Relaxed structures: BeCdSe2

In BeCdSe2, one Be atom in 8 was replaced by B, Mg or Au. All runs used one cell of 32 atoms, in which the atoms and the lattice relaxed.

BeCdSe2 (Pmn21), relaxed in r2SCAN+D3(BJ)-ATM:
{"group": "Pmn2_1", "cell": {"a": 3.897, "b": 8.07, "c": 5.591}, "sites": [["Be", "2a", 0, 0.3913, 0.9988], ["Cd", "2a", 0, 0.8517, 0.9985], ["Se", "2a", 0, 0.1507, 0.8104], ["Se", "2a", 0, 0.5909, 0.7188]]}

B substituting for Be in BeCdSe2 (Pmn21), 1 in 8, relaxed in r2SCAN:
32
Lattice="-7.7584 0.0226 -5.5671 7.7584 0.0226 -5.5671 0 -8.194 -5.5343" pbc="T T T"
Se 0 -4.759 -12.575
Se 0 -1.383 -12.056
Cd 0 -7.013 -11.141
Cd -3.931 -6.936 -11.125
Cd 3.931 -6.936 -11.125
B 0 -3.246 -11.137
Se -1.814 -3.34 -9.953
Se 1.814 -3.34 -9.953
Se -1.946 -6.946 -9.38
Se 1.946 -6.946 -9.38
Se -5.859 -6.907 -9.323
Se 5.859 -6.907 -9.323
Be -1.873 -4.99 -8.354
Be 1.873 -4.99 -8.354
Cd -1.919 -1.157 -8.384
Cd 1.919 -1.157 -8.384
Be -5.761 -4.931 -8.325
Be 5.761 -4.931 -8.325
Se -3.828 -4.8 -7.13
Se 0 -4.796 -7.101
Se 3.828 -4.8 -7.13
Se 0 -1.254 -6.609
Se -3.874 -1.209 -6.625
Se 3.874 -1.209 -6.625
Cd 0 -7.007 -5.617
Be -3.871 -3.17 -5.62
Be 0 -3.194 -5.551
Be 3.871 -3.17 -5.62
Se -1.961 -3.33 -4.31
Se 1.961 -3.33 -4.31
Cd -1.896 -1.174 -2.768
Cd 1.896 -1.174 -2.768

B substituting for Be in BeCdSe2 (Pmn21), 1 in 8, relaxed in PBEsol:
32
Lattice="-7.699 0.0114 -5.5326 7.699 0.0114 -5.5326 0 -8.1147 -5.5162" pbc="T T T"
Se 0 -4.715 -12.514
Cd 0 -6.954 -11.091
Cd -3.899 -6.876 -11.069
Cd 3.899 -6.876 -11.069
B 0 -3.208 -11.08
Se -1.798 -3.32 -9.907
Se 1.798 -3.32 -9.907
Se -5.807 -6.851 -9.272
Se -1.928 -6.893 -9.338
Se 1.928 -6.893 -9.338
Se 5.807 -6.851 -9.272
Be -1.86 -4.954 -8.308
Be 1.86 -4.954 -8.308
Be -5.725 -4.888 -8.27
Be 5.725 -4.888 -8.27
Cd -1.908 -1.173 -8.331
Cd 1.908 -1.173 -8.331
Se -3.798 -4.754 -7.101
Se 0 -4.776 -7.059
Se 3.798 -4.754 -7.101
Se 0 -1.256 -6.574
Se -3.846 -1.2 -6.587
Se 3.846 -1.2 -6.587
Cd 0 -6.94 -5.556
Be -3.855 -3.147 -5.58
Be 3.855 -3.147 -5.58
Be 0 -3.18 -5.514
Se -1.948 -3.311 -4.301
Se 1.948 -3.311 -4.301
Cd -1.899 -1.183 -2.77
Cd 1.899 -1.183 -2.77
Se 0 -1.389 -0.946

B substituting for Be in BeCdSe2 (Pmn21), 1 in 8, relaxed in r2SCAN+D3(BJ)-ATM:
32
Lattice="-7.7048 0.0251 -5.5265 7.7048 0.0251 -5.5265 0 -8.1799 -5.4903" pbc="T T T"
Se 0 -4.748 -12.485
Se 0 -1.376 -11.951
Cd 0 -6.999 -11.073
B 0 -3.244 -11.053
Cd -3.909 -6.921 -11.05
Cd 3.909 -6.921 -11.05
Se -1.807 -3.339 -9.877
Se 1.807 -3.339 -9.877
Se -1.932 -6.935 -9.304
Se 1.932 -6.935 -9.304
Se -5.826 -6.892 -9.248
Se 5.826 -6.892 -9.248
Be -1.864 -4.981 -8.288
Be 1.864 -4.981 -8.288
Be -5.725 -4.922 -8.259
Be 5.725 -4.922 -8.259
Cd -1.907 -1.152 -8.337
Cd 1.907 -1.152 -8.337
Se -3.803 -4.788 -7.073
Se 3.803 -4.788 -7.073
Se 0 -4.769 -7.049
Se 0 -1.25 -6.559
Se -3.844 -1.206 -6.569
Se 3.844 -1.206 -6.569
Cd 0 -6.987 -5.603
Be -3.847 -3.162 -5.572
Be 3.847 -3.162 -5.572
Be 0 -3.182 -5.503
Se -1.947 -3.323 -4.272
Se 1.947 -3.323 -4.272
Cd -1.88 -1.167 -2.747
Cd 1.88 -1.167 -2.747

B substituting for Be in BeCdSe2 (Pmn21), 1 in 8, relaxed in HSE06:
32
Lattice="-7.7673 0.0104 -5.554 7.7673 0.0104 -5.554 0 -8.1884 -5.5391" pbc="T T T"
Se 0 -4.766 -12.563
Se 0 -1.405 -12.051
Cd 0 -7.025 -11.128
Cd -3.92 -6.937 -11.098
Cd 3.92 -6.937 -11.098
B 0 -3.26 -11.122
Se -1.807 -3.354 -9.949
Se 1.807 -3.354 -9.949
Se -1.937 -6.947 -9.365
Se 1.937 -6.947 -9.365
Se -5.857 -6.902 -9.314
Se 5.857 -6.902 -9.314
Be -1.87 -4.992 -8.351
Be 1.87 -4.992 -8.351
Cd -1.932 -1.179 -8.365
Cd 1.932 -1.179 -8.365
Be -5.773 -4.927 -8.319
Be 5.773 -4.927 -8.319
Se -3.834 -4.804 -7.131
Se 0 -4.82 -7.091
Se 3.834 -4.804 -7.131
Se 0 -1.271 -6.603
Se -3.879 -1.215 -6.597
Se 3.879 -1.215 -6.597
Cd 0 -7.005 -5.578
Be -3.883 -3.182 -5.612
Be 3.883 -3.182 -5.612
Be 0 -3.208 -5.547
Se -1.964 -3.337 -4.321
Se 1.964 -3.337 -4.321
Cd -1.924 -1.196 -2.771
Cd 1.924 -1.196 -2.771

Mg substituting for Be in BeCdSe2 (Pmn21), 1 in 8, relaxed in r2SCAN:
32
Lattice="-7.9429 0.0028 -5.6679 7.9429 0.0028 -5.6679 0 -8.1368 -5.6638" pbc="T T T"
Se 0 -4.972 -13.05
Cd -3.947 -6.961 -11.339
Cd 0 -6.959 -11.302
Cd 3.947 -6.961 -11.339
Mg 0 -3.16 -11.272
Se -2.206 -3.302 -9.963
Se 2.206 -3.302 -9.963
Se -5.94 -6.927 -9.638
Se -1.996 -6.889 -9.59
Se 1.996 -6.889 -9.59
Se 5.94 -6.927 -9.638
Be -5.964 -4.999 -8.554
Be 5.964 -4.999 -8.554
Be -2.064 -4.96 -8.47
Be 2.064 -4.96 -8.47
Cd -2.019 -1.146 -8.446
Cd 2.019 -1.146 -8.446
Se 0 -4.766 -7.296
Se -4.008 -4.847 -7.23
Se 4.008 -4.847 -7.23
Se 0 -1.22 -6.761
Se -3.996 -1.249 -6.735
Se 3.996 -1.249 -6.735
Cd 0 -6.83 -5.675
Be -3.899 -3.203 -5.656
Be 0 -3.179 -5.696
Be 3.899 -3.203 -5.656
Se -1.947 -3.33 -4.432
Se 1.947 -3.33 -4.432
Cd -2.021 -1.191 -2.871
Cd 2.021 -1.191 -2.871
Se 0 -1.016 -1.221

Mg substituting for Be in BeCdSe2 (Pmn21), 1 in 8, relaxed in PBEsol:
32
Lattice="-7.8868 0.0025 -5.6328 7.8868 0.0025 -5.6328 0 -8.0559 -5.6292" pbc="T T T"
Se 0 -4.928 -12.982
Cd -3.915 -6.893 -11.266
Cd 3.915 -6.893 -11.266
Cd 0 -6.887 -11.237
Mg 0 -3.134 -11.19
Se -2.207 -3.272 -9.897
Se 2.207 -3.272 -9.897
Se -5.898 -6.858 -9.585
Se 5.898 -6.858 -9.585
Se -1.978 -6.823 -9.534
Se 1.978 -6.823 -9.534
Be -5.915 -4.946 -8.495
Be 5.915 -4.946 -8.495
Be -2.045 -4.913 -8.406
Be 2.045 -4.913 -8.406
Cd -2.007 -1.133 -8.394
Cd 2.007 -1.133 -8.394
Se 0 -4.713 -7.259
Se -3.981 -4.8 -7.188
Se 3.981 -4.8 -7.188
Se -3.971 -1.236 -6.696
Se 0 -1.206 -6.727
Se 3.971 -1.236 -6.696
Be 0 -3.147 -5.653
Cd 0 -6.755 -5.639
Be -3.865 -3.175 -5.618
Be 3.865 -3.175 -5.618
Se -1.93 -3.298 -4.409
Se 1.93 -3.298 -4.409
Cd -2.006 -1.181 -2.854
Cd 2.006 -1.181 -2.854
Se 0 -0.997 -1.22

Mg substituting for Be in BeCdSe2 (Pmn21), 1 in 8, relaxed in r2SCAN+D3(BJ)-ATM:
32
Lattice="-7.8993 0.0033 -5.6425 7.8993 0.0033 -5.6425 0 -8.1076 -5.6379" pbc="T T T"
Se 0 -4.948 -12.991
Cd -3.923 -6.936 -11.294
Cd 0 -6.928 -11.254
Cd 3.923 -6.936 -11.294
Mg 0 -3.146 -11.219
Se -2.196 -3.293 -9.918
Se 2.196 -3.293 -9.918
Se -5.906 -6.902 -9.592
Se 5.906 -6.902 -9.592
Se -1.985 -6.865 -9.541
Se 1.985 -6.865 -9.541
Be -5.929 -4.98 -8.512
Be 5.929 -4.98 -8.512
Be -2.05 -4.942 -8.428
Be 2.05 -4.942 -8.428
Cd -2.006 -1.142 -8.414
Cd 2.006 -1.142 -8.414
Se 0 -4.743 -7.266
Se -3.987 -4.827 -7.198
Se 3.987 -4.827 -7.198
Se -3.974 -1.246 -6.702
Se 0 -1.213 -6.726
Se 3.974 -1.246 -6.702
Cd 0 -6.801 -5.653
Be 0 -3.167 -5.667
Be -3.876 -3.193 -5.63
Be 3.876 -3.193 -5.63
Se -1.935 -3.322 -4.413
Se 1.935 -3.322 -4.413
Cd -2.01 -1.19 -2.864
Cd 2.01 -1.19 -2.864
Se 0 -1.011 -1.212

Mg substituting for Be in BeCdSe2 (Pmn21), 1 in 8, relaxed in HSE06:
32
Lattice="-7.9463 0.0018 -5.6671 7.9463 0.0018 -5.6671 0 -8.1264 -5.6645" pbc="T T T"
Se 0 -4.971 -13.058
Cd -3.95 -6.952 -11.331
Cd 0 -6.953 -11.301
Cd 3.95 -6.952 -11.331
Mg 0 -3.167 -11.271
Se -2.213 -3.3 -9.964
Se 2.213 -3.3 -9.964
Se -5.943 -6.914 -9.637
Se -1.995 -6.876 -9.591
Se 1.995 -6.876 -9.591
Se 5.943 -6.914 -9.637
Be -5.965 -4.989 -8.557
Be 5.965 -4.989 -8.557
Be -2.065 -4.952 -8.47
Be 2.065 -4.952 -8.47
Cd -2.021 -1.148 -8.441
Cd 2.021 -1.148 -8.441
Se 0 -4.76 -7.299
Se -4.009 -4.841 -7.233
Se 4.009 -4.841 -7.233
Se 0 -1.225 -6.763
Se -3.998 -1.251 -6.734
Se 3.998 -1.251 -6.734
Cd 0 -6.822 -5.671
Be -3.898 -3.203 -5.658
Be 0 -3.179 -5.696
Be 3.898 -3.203 -5.658
Se -1.948 -3.324 -4.435
Se 1.948 -3.324 -4.435
Cd -2.02 -1.188 -2.864
Cd 2.02 -1.188 -2.864
Se 0 -1.017 -1.219

Au substituting for Be in BeCdSe2 (Pmn21), 1 in 8, relaxed in r2SCAN:
32
Lattice="-7.9544 0.0086 -5.6495 7.9544 0.0086 -5.6495 0 -8.117 -5.6373" pbc="T T T"
Se 0 -4.934 -13.014
Cd -3.96 -6.942 -11.289
Cd 0 -6.883 -11.259
Cd 3.96 -6.942 -11.289
Au 0 -3.194 -11.042
Se -2.273 -3.293 -9.928
Se 2.273 -3.293 -9.928
Se -5.972 -6.9 -9.607
Se -1.999 -6.874 -9.554
Se 1.999 -6.874 -9.554
Se 5.972 -6.9 -9.607
Be -5.981 -4.964 -8.521
Be 5.981 -4.964 -8.521
Be -2.065 -4.95 -8.446
Be 2.065 -4.95 -8.446
Cd -1.999 -1.139 -8.44
Cd 1.999 -1.139 -8.44
Se 0 -4.734 -7.289
Se -4.017 -4.836 -7.207
Se 4.017 -4.836 -7.207
Se -3.993 -1.238 -6.724
Se 0 -1.194 -6.736
Se 3.993 -1.238 -6.724
Cd 0 -6.821 -5.699
Be 0 -3.159 -5.68
Be -3.884 -3.19 -5.647
Be 3.884 -3.19 -5.647
Se -1.939 -3.315 -4.422
Se 1.939 -3.315 -4.422
Cd -2.011 -1.194 -2.845
Cd 2.011 -1.194 -2.845
Se 0 -1.046 -1.205

Au substituting for Be in BeCdSe2 (Pmn21), 1 in 8, relaxed in PBEsol:
32
Lattice="-7.8726 0.008 -5.6285 7.8726 0.008 -5.6285 0 -8.0304 -5.6169" pbc="T T T"
Se 0 -4.883 -12.986
Cd -3.919 -6.866 -11.246
Cd 3.919 -6.866 -11.246
Cd 0 -6.796 -11.222
Au 0 -3.172 -11.05
Se -2.232 -3.259 -9.885
Se 2.232 -3.259 -9.885
Se -5.912 -6.833 -9.574
Se 5.912 -6.833 -9.574
Se -1.976 -6.795 -9.521
Se 1.976 -6.795 -9.521
Be -5.911 -4.91 -8.486
Be 5.911 -4.91 -8.486
Be -2.036 -4.892 -8.396
Be 2.036 -4.892 -8.396
Cd -1.985 -1.13 -8.399
Cd 1.985 -1.13 -8.399
Se 0 -4.682 -7.257
Se -3.979 -4.784 -7.181
Se 3.979 -4.784 -7.181
Se -3.964 -1.225 -6.696
Se 0 -1.177 -6.708
Se 3.964 -1.225 -6.696
Cd 0 -6.758 -5.679
Be -3.856 -3.16 -5.616
Be 3.856 -3.16 -5.616
Be 0 -3.126 -5.646
Se -1.924 -3.281 -4.409
Se 1.924 -3.281 -4.409
Cd -1.993 -1.177 -2.848
Cd 1.993 -1.177 -2.848
Se 0 -1.046 -1.213

Au substituting for Be in BeCdSe2 (Pmn21), 1 in 8, relaxed in r2SCAN+D3(BJ)-ATM:
32
Lattice="-7.9123 0.0094 -5.6233 7.9123 0.0094 -5.6233 0 -8.089 -5.6099" pbc="T T T"
Se 0 -4.91 -12.953
Cd -3.937 -6.917 -11.241
Cd 0 -6.853 -11.208
Cd 3.937 -6.917 -11.241
Au 0 -3.183 -10.979
Se -2.267 -3.285 -9.881
Se 2.267 -3.285 -9.881
Se -5.941 -6.874 -9.56
Se 5.941 -6.874 -9.56
Se -1.989 -6.851 -9.503
Se 1.989 -6.851 -9.503
Be -5.947 -4.945 -8.477
Be 5.947 -4.945 -8.477
Be -2.053 -4.933 -8.403
Be 2.053 -4.933 -8.403
Cd -1.985 -1.134 -8.409
Cd 1.985 -1.134 -8.409
Se 0 -4.71 -7.259
Se -3.997 -4.817 -7.174
Se 3.997 -4.817 -7.174
Se -3.97 -1.234 -6.691
Se 0 -1.186 -6.7
Se 3.97 -1.234 -6.691
Cd 0 -6.791 -5.678
Be 0 -3.146 -5.652
Be -3.859 -3.179 -5.622
Be 3.859 -3.179 -5.622
Se -1.926 -3.307 -4.403
Se 1.926 -3.307 -4.403
Cd -1.999 -1.194 -2.835
Cd 1.999 -1.194 -2.835
Se 0 -1.041 -1.192
